Relaxed structures: In3Ag5S4

Hydrostatic pressure was applied to In3Ag5S4. The atoms and the lattice relaxed at each pressure.

In3Ag5S4 (Cm), at 1 GPa, relaxed in PBEsol:
{"group": "Cm", "cell": {"a": 8.405, "b": 7.004, "c": 10.139, "beta": 103.73}, "sites": [["Ag", "2a", 0.2246, 0, 0.6043], ["Ag", "2a", 0.2332, 0.5, 0.6199], ["Ag", "2a", 0.3463, 0.5, 0.2147], ["Ag", "4b", 0.0266, 0.2778, 0.3948], ["In", "2a", 0.3172, 0, 0.0308], ["In", "4b", 0.3848, 0.287, 0.8554], ["S", "2a", 0.0015, 0.5, 0.7238], ["S", "2a", 0.0428, 0, 0.0793], ["S", "2a", 0.0657, 0.5, 0.2327], ["S", "2a", 0.4457, 0.5, 0.4943]]}
